Relaxed structures: MnNiZn6

In MnNiZn6, one Ni atom in 4 was replaced by Co or Cu. All runs used one cell of 32 atoms, in which the atoms and the lattice relaxed.

MnNiZn6 (P4/mmm), spin-polarized, relaxed in r2SCAN:
{"group": "P4/mmm", "cell": {"a": 5.326, "c": 3.715}, "sites": [["Mn", "1a", 0, 0, 0], ["Ni", "1c", 0.5, 0.5, 0], ["Zn", "2f", 0, 0.5, 0], ["Zn", "4k", 0.2563, 0.2563, 0.5]]}

MnNiZn6 (P4/mmm), spin-polarized, relaxed in PBEsol:
{"group": "P4/mmm", "cell": {"a": 5.237, "c": 3.727}, "sites": [["Mn", "1a", 0, 0, 0], ["Ni", "1c", 0.5, 0.5, 0], ["Zn", "2f", 0, 0.5, 0], ["Zn", "4k", 0.2533, 0.2533, 0.5]]}

Co substituting for Ni in MnNiZn6 (P4/mmm), 1 in 4, spin-polarized, relaxed in r2SCAN:
{"group": "I4/mmm", "cell": {"a": 10.679, "c": 7.41}, "sites": [["Co", "2b", 0, 0, 0.5], ["Mn", "8h", 0.2486, 0.2486, 0.5], ["Ni", "2a", 0, 0, 0], ["Ni", "4c", 0, 0.5, 0], ["Zn", "8i", 0, 0.2509, 0], ["Zn", "8j", 0, 0.2497, 0.5], ["Zn", "16k", 0.1215, 0.3785, 0.25], ["Zn", "16m", 0.1226, 0.1226, 0.2471]]}

Co substituting for Ni in MnNiZn6 (P4/mmm), 1 in 4, spin-polarized, relaxed in PBEsol:
{"group": "I4/mmm", "cell": {"a": 10.461, "c": 7.457}, "sites": [["Co", "2b", 0, 0, 0.5], ["Mn", "8h", 0.2498, 0.2498, 0], ["Ni", "2a", 0, 0, 0], ["Ni", "4c", 0, 0.5, 0], ["Zn", "8i", 0, 0.2499, 0], ["Zn", "8j", 0, 0.249, 0.5], ["Zn", "16k", 0.1234, 0.3766, 0.25], ["Zn", "16m", 0.1231, 0.1231, 0.2506]]}

Cu substituting for Ni in MnNiZn6 (P4/mmm), 1 in 4, spin-polarized, relaxed in r2SCAN:
{"group": "I4/mmm", "cell": {"a": 10.658, "c": 7.47}, "sites": [["Cu", "2b", 0, 0, 0.5], ["Mn", "8h", 0.2489, 0.2489, 0.5], ["Ni", "2a", 0, 0, 0], ["Ni", "4c", 0, 0.5, 0], ["Zn", "8i", 0, 0.2508, 0], ["Zn", "8j", 0, 0.2517, 0.5], ["Zn", "16k", 0.1217, 0.3783, 0.25], ["Zn", "16m", 0.1228, 0.1228, 0.2466]]}

Cu substituting for Ni in MnNiZn6 (P4/mmm), 1 in 4, spin-polarized, relaxed in PBEsol:
{"group": "I4/mmm", "cell": {"a": 10.511, "c": 7.444}, "sites": [["Cu", "2b", 0, 0, 0.5], ["Mn", "8h", 0.2488, 0.2488, 0.5], ["Ni", "2a", 0, 0, 0], ["Ni", "4c", 0, 0.5, 0], ["Zn", "8i", 0, 0.2507, 0], ["Zn", "8j", 0, 0.2513, 0.5], ["Zn", "16k", 0.1232, 0.3768, 0.25], ["Zn", "16m", 0.1244, 0.1244, 0.247]]}
